Relaxed structures: Al2O3

A uniaxial stress strained Al2O3 along [010]. Positive strain is tensile. The atoms and the rest of the lattice relaxed, so that the only stress is the imposed one.

Al2O3 (C2/m), -1.6% uniaxial strain along [010], relaxed in LDA (VASP):
{"group": "C2/m", "cell": {"a": 11.789, "b": 2.853, "c": 5.599, "beta": 103.98}, "sites": [["Al", "4i", 0.0917, 0, 0.7962], ["Al", "4i", 0.1581, 0.5, 0.3182], ["O", "4i", 0.0039, 0.5, 0.7427], ["O", "4i", 0.1628, 0, 0.109], ["O", "4i", 0.1733, 0, 0.5652]]}

Al2O3 (C2/m), -0.8% uniaxial strain along [010], relaxed in LDA (VASP):
{"group": "C2/m", "cell": {"a": 11.749, "b": 2.876, "c": 5.6, "beta": 104.05}, "sites": [["Al", "4i", 0.0915, 0, 0.7963], ["Al", "4i", 0.1581, 0.5, 0.318], ["O", "4i", 0.0044, 0.5, 0.7431], ["O", "4i", 0.1626, 0, 0.1096], ["O", "4i", 0.1732, 0, 0.5651]]}

Al2O3 (C2/m), +0.8% uniaxial strain along [010], relaxed in LDA (VASP):
{"group": "C2/m", "cell": {"a": 11.669, "b": 2.923, "c": 5.6, "beta": 104.16}, "sites": [["Al", "4i", 0.0911, 0, 0.7965], ["Al", "4i", 0.1581, 0.5, 0.3176], ["O", "4i", 0.0053, 0.5, 0.7437], ["O", "4i", 0.162, 0, 0.1108], ["O", "4i", 0.173, 0, 0.5649]]}

Al2O3 (C2/m), +1.6% uniaxial strain along [010], relaxed in LDA (VASP):
{"group": "C2/m", "cell": {"a": 11.629, "b": 2.946, "c": 5.601, "beta": 104.23}, "sites": [["Al", "4i", 0.0909, 0, 0.7966], ["Al", "4i", 0.1581, 0.5, 0.3174], ["O", "4i", 0.0058, 0.5, 0.744], ["O", "4i", 0.1617, 0, 0.1113], ["O", "4i", 0.1729, 0, 0.5648]]}

Al2O3 (C2/m), +1.6% uniaxial strain along [010], other dimensions held, relaxed in LDA (VASP):
{"group": "C2/m", "cell": {"a": 11.708, "b": 2.946, "c": 5.6, "beta": 104.1}, "sites": [["Al", "4i", 0.0902, 0, 0.7959], ["Al", "4i", 0.1581, 0.5, 0.3174], ["O", "4i", 0.0053, 0.5, 0.743], ["O", "4i", 0.1607, 0, 0.1107], ["O", "4i", 0.1734, 0, 0.566]]}
